Relaxed structures: ZrTiMoIr

In ZrTiMoIr, one Ti atom in 8 was replaced by Mn or Hf. All runs used one cell of 32 atoms, in which the atoms and the lattice relaxed.

ZrTiMoIr (F-43m), relaxed in r2SCAN+rVV10:
{"group": "F-43m", "cell": {"a": 6.394}, "sites": [["Ir", "4c", 0.25, 0.25, 0.25], ["Mo", "4d", 0.25, 0.25, 0.75], ["Ti", "4b", 0, 0, 0.5], ["Zr", "4a", 0, 0, 0]]}

ZrTiMoIr (F-43m), relaxed in HSE06:
{"group": "F-43m", "cell": {"a": 6.386}, "sites": [["Ir", "4c", 0.25, 0.25, 0.25], ["Mo", "4d", 0.25, 0.25, 0.75], ["Ti", "4b", 0, 0, 0.5], ["Zr", "4a", 0, 0, 0]]}

Mn substituting for Ti in ZrTiMoIr (F-43m), 1 in 8, spin-polarized, relaxed in r2SCAN:
{"group": "F-43m", "cell": {"a": 12.813}, "sites": [["Ir", "16e", 0.124, 0.124, 0.376], ["Ir", "16e", 0.1242, 0.1242, 0.8758], ["Mn", "4d", 0.25, 0.25, 0.75], ["Mo", "16e", 0.1253, 0.1253, 0.1253], ["Mo", "16e", 0.1263, 0.1263, 0.6263], ["Ti", "4c", 0.25, 0.25, 0.25], ["Ti", "24f", 0, 0, 0.2499], ["Zr", "4a", 0, 0, 0], ["Zr", "4b", 0, 0, 0.5], ["Zr", "24g", 0.001, 0.25, 0.75]]}

Mn substituting for Ti in ZrTiMoIr (F-43m), 1 in 8, spin-polarized, relaxed in PBEsol:
{"group": "F-43m", "cell": {"a": 12.693}, "sites": [["Ir", "16e", 0.1239, 0.1239, 0.3761], ["Ir", "16e", 0.1245, 0.1245, 0.8755], ["Mn", "4d", 0.25, 0.25, 0.75], ["Mo", "16e", 0.1252, 0.1252, 0.1252], ["Mo", "16e", 0.1281, 0.1281, 0.6281], ["Ti", "4c", 0.25, 0.25, 0.25], ["Ti", "24f", 0, 0, 0.2494], ["Zr", "4a", 0, 0, 0], ["Zr", "4b", 0, 0, 0.5], ["Zr", "24g", 0.0009, 0.25, 0.75]]}

Mn substituting for Ti in ZrTiMoIr (F-43m), 1 in 8, spin-polarized, relaxed in r2SCAN+rVV10:
{"group": "F-43m", "cell": {"a": 12.777}, "sites": [["Ir", "16e", 0.124, 0.124, 0.376], ["Ir", "16e", 0.1243, 0.1243, 0.8757], ["Mn", "4d", 0.25, 0.25, 0.75], ["Mo", "16e", 0.1253, 0.1253, 0.1253], ["Mo", "16e", 0.1263, 0.1263, 0.6263], ["Ti", "4c", 0.25, 0.25, 0.25], ["Ti", "24f", 0, 0, 0.2499], ["Zr", "4a", 0, 0, 0], ["Zr", "4b", 0, 0, 0.5], ["Zr", "24g", 0.001, 0.25, 0.75]]}

Mn substituting for Ti in ZrTiMoIr (F-43m), 1 in 8, spin-polarized, relaxed in HSE06:
{"group": "F-43m", "cell": {"a": 12.784}, "sites": [["Ir", "16e", 0.1238, 0.1238, 0.8762], ["Ir", "16e", 0.124, 0.124, 0.376], ["Mn", "4d", 0.25, 0.25, 0.75], ["Mo", "16e", 0.1252, 0.1252, 0.6252], ["Mo", "16e", 0.1255, 0.1255, 0.1255], ["Ti", "4c", 0.25, 0.25, 0.25], ["Ti", "24f", 0, 0, 0.2496], ["Zr", "4a", 0, 0, 0], ["Zr", "4b", 0, 0, 0.5], ["Zr", "24g", 0.0006, 0.25, 0.75]]}

Hf substituting for Ti in ZrTiMoIr (F-43m), 1 in 8, relaxed in r2SCAN:
{"group": "F-43m", "cell": {"a": 12.864}, "sites": [["Hf", "4d", 0.25, 0.25, 0.75], ["Ir", "16e", 0.124, 0.124, 0.876], ["Ir", "16e", 0.1253, 0.1253, 0.3747], ["Mo", "16e", 0.1232, 0.1232, 0.6232], ["Mo", "16e", 0.125, 0.125, 0.125], ["Ti", "4c", 0.25, 0.25, 0.25], ["Ti", "24f", 0, 0, 0.2501], ["Zr", "4a", 0, 0, 0], ["Zr", "4b", 0, 0, 0.5], ["Zr", "24g", 0.0015, 0.25, 0.25]]}

Hf substituting for Ti in ZrTiMoIr (F-43m), 1 in 8, relaxed in PBEsol:
{"group": "F-43m", "cell": {"a": 12.762}, "sites": [["Hf", "4d", 0.25, 0.25, 0.75], ["Ir", "16e", 0.1239, 0.1239, 0.8761], ["Ir", "16e", 0.1252, 0.1252, 0.3748], ["Mo", "16e", 0.1232, 0.1232, 0.6232], ["Mo", "16e", 0.125, 0.125, 0.125], ["Ti", "4c", 0.25, 0.25, 0.25], ["Ti", "24f", 0, 0, 0.2501], ["Zr", "4a", 0, 0, 0], ["Zr", "4b", 0, 0, 0.5], ["Zr", "24g", 0.0014, 0.25, 0.25]]}

Hf substituting for Ti in ZrTiMoIr (F-43m), 1 in 8, relaxed in r2SCAN+rVV10:
{"group": "F-43m", "cell": {"a": 12.827}, "sites": [["Hf", "4d", 0.25, 0.25, 0.75], ["Ir", "16e", 0.124, 0.124, 0.876], ["Ir", "16e", 0.1253, 0.1253, 0.3747], ["Mo", "16e", 0.1232, 0.1232, 0.6232], ["Mo", "16e", 0.125, 0.125, 0.125], ["Ti", "4c", 0.25, 0.25, 0.25], ["Ti", "24f", 0, 0, 0.2501], ["Zr", "4a", 0, 0, 0], ["Zr", "4b", 0, 0, 0.5], ["Zr", "24g", 0.0014, 0.25, 0.25]]}

Hf substituting for Ti in ZrTiMoIr (F-43m), 1 in 8, relaxed in HSE06:
{"group": "F-43m", "cell": {"a": 12.815}, "sites": [["Hf", "4d", 0.25, 0.25, 0.75], ["Ir", "16e", 0.1238, 0.1238, 0.8762], ["Ir", "16e", 0.1254, 0.1254, 0.3746], ["Mo", "16e", 0.123, 0.123, 0.623], ["Mo", "16e", 0.125, 0.125, 0.125], ["Ti", "4c", 0.25, 0.25, 0.25], ["Ti", "24f", 0, 0, 0.25], ["Zr", "4a", 0, 0, 0], ["Zr", "4b", 0, 0, 0.5], ["Zr", "24g", 0.0017, 0.25, 0.25]]}
